Relaxed structures: MgTe

The outermost plane of Te on both faces of a (110) film of MgTe was replaced by S or Se. The film has 12 atoms in its cell. They relaxed, at the in-plane lattice that an earlier step gave it.

A (110) film of MgTe, about 12 Å thick, relaxed in PBEsol (ABINIT):
12
Lattice="5.9057 0 0 0 4.1759 0 0 0 23.441" pbc="T T F"
Te 2.953 0 6.303
Mg 0 0 6.833
Mg 2.953 2.088 8.221
Te 0 2.088 8.665
Te 2.953 0 10.565
Mg 0 0 10.904
Mg 2.953 2.088 12.537
Te 0 2.088 12.876
Te 2.953 0 14.776
Mg 0 0 15.22
Mg 2.953 2.088 16.608
Te 0 2.088 17.138

A (110) film of MgTe, about 12 Å thick, relaxed in PW91 (VASP):
12
Lattice="5.9057 0 0 0 4.1759 0 0 0 23.441" pbc="T T F"
Te 2.953 0 6.189
Mg 0 0 6.767
Mg 2.953 2.088 8.131
Te 0 2.088 8.61
Te 2.953 0 10.543
Mg 0 0 10.912
Mg 2.953 2.088 12.529
Te 0 2.088 12.898
Te 2.953 0 14.831
Mg 0 0 15.31
Mg 2.953 2.088 16.674
Te 0 2.088 17.252

A (110) film of MgTe, about 12 Å thick, relaxed in r2SCAN (VASP):
12
Lattice="5.9057 0 0 0 4.1759 0 0 0 23.441" pbc="T T F"
Te 2.953 0 6.263
Mg 0 0 6.806
Mg 2.953 2.088 8.192
Te 0 2.088 8.622
Te 2.953 0 10.576
Mg 0 0 10.895
Mg 2.953 2.088 12.546
Te 0 2.088 12.865
Te 2.953 0 14.819
Mg 0 0 15.249
Mg 2.953 2.088 16.635
Te 0 2.088 17.178

A (110) film of MgTe, about 12 Å thick, with S for the outermost Te, relaxed in PBEsol (ABINIT):
12
Lattice="5.9057 0 0 0 4.1759 0 0 0 23.7827" pbc="T T F"
S 2.953 0 6.805
Mg 0 0 7.082
Mg 2.953 2.088 8.16
Te 0 2.088 8.812
Te 2.953 0 10.712
Mg 0 0 11.166
Mg 2.953 2.088 12.617
Te 0 2.088 13.071
Te 2.953 0 14.971
Mg 0 0 15.622
Mg 2.953 2.088 16.7
S 0 2.088 16.978

A (110) film of MgTe, about 12 Å thick, with S for the outermost Te, relaxed in PW91 (VASP):
12
Lattice="5.9057 0 0 0 4.1759 0 0 0 23.7827" pbc="T T F"
S 2.953 0 6.649
Mg 0 0 6.964
Mg 2.953 2.088 7.998
Te 0 2.088 8.702
Te 2.953 0 10.69
Mg 0 0 11.178
Mg 2.953 2.088 12.605
Te 0 2.088 13.093
Te 2.953 0 15.081
Mg 0 0 15.784
Mg 2.953 2.088 16.819
S 0 2.088 17.133

A (110) film of MgTe, about 12 Å thick, with S for the outermost Te, relaxed in r2SCAN (VASP):
12
Lattice="5.9057 0 0 0 4.1759 0 0 0 23.7827" pbc="T T F"
S 2.953 0 6.696
Mg 0 0 6.999
Mg 2.953 2.088 8.03
Te 0 2.088 8.703
Te 2.953 0 10.72
Mg 0 0 11.171
Mg 2.953 2.088 12.612
Te 0 2.088 13.063
Te 2.953 0 15.08
Mg 0 0 15.753
Mg 2.953 2.088 16.783
S 0 2.088 17.087

A (110) film of MgTe, about 12 Å thick, with S for the outermost Te, relaxed in LDA (CP2K):
12
Lattice="5.9057 0 0 0 4.1759 0 0 0 23.7827" pbc="T T F"
S 2.953 0 6.8
Mg 0 0 7.001
Mg 2.953 2.088 8.144
Te 0 2.088 8.749
Te 2.953 0 10.717
Mg 0 0 11.186
Mg 2.953 2.088 12.597
Te 0 2.088 13.066
Te 2.953 0 15.033
Mg 0 0 15.639
Mg 2.953 2.088 16.782
S 0 2.088 16.983

A (110) film of MgTe, about 12 Å thick, with Se for the outermost Te, relaxed in PBEsol (ABINIT):
12
Lattice="5.9057 0 0 0 4.1759 0 0 0 23.7827" pbc="T T F"
Se 2.953 0 6.696
Mg 0 0 7.059
Mg 2.953 2.088 8.273
Te 0 2.088 8.829
Te 2.953 0 10.723
Mg 0 0 11.129
Mg 2.953 2.088 12.653
Te 0 2.088 13.059
Te 2.953 0 14.954
Mg 0 0 15.51
Mg 2.953 2.088 16.724
Se 0 2.088 17.087

A (110) film of MgTe, about 12 Å thick, with Se for the outermost Te, relaxed in PW91 (VASP):
12
Lattice="5.9057 0 0 0 4.1759 0 0 0 23.7827" pbc="T T F"
Se 2.953 0 6.56
Mg 0 0 6.956
Mg 2.953 2.088 8.146
Te 0 2.088 8.74
Te 2.953 0 10.703
Mg 0 0 11.134
Mg 2.953 2.088 12.648
Te 0 2.088 13.08
Te 2.953 0 15.043
Mg 0 0 15.636
Mg 2.953 2.088 16.827
Se 0 2.088 17.223

A (110) film of MgTe, about 12 Å thick, with Se for the outermost Te, relaxed in r2SCAN (VASP):
12
Lattice="5.9057 0 0 0 4.1759 0 0 0 23.7827" pbc="T T F"
Se 2.953 0 6.631
Mg 0 0 6.998
Mg 2.953 2.088 8.197
Te 0 2.088 8.749
Te 2.953 0 10.737
Mg 0 0 11.12
Mg 2.953 2.088 12.663
Te 0 2.088 13.046
Te 2.953 0 15.033
Mg 0 0 15.585
Mg 2.953 2.088 16.784
Se 0 2.088 17.152
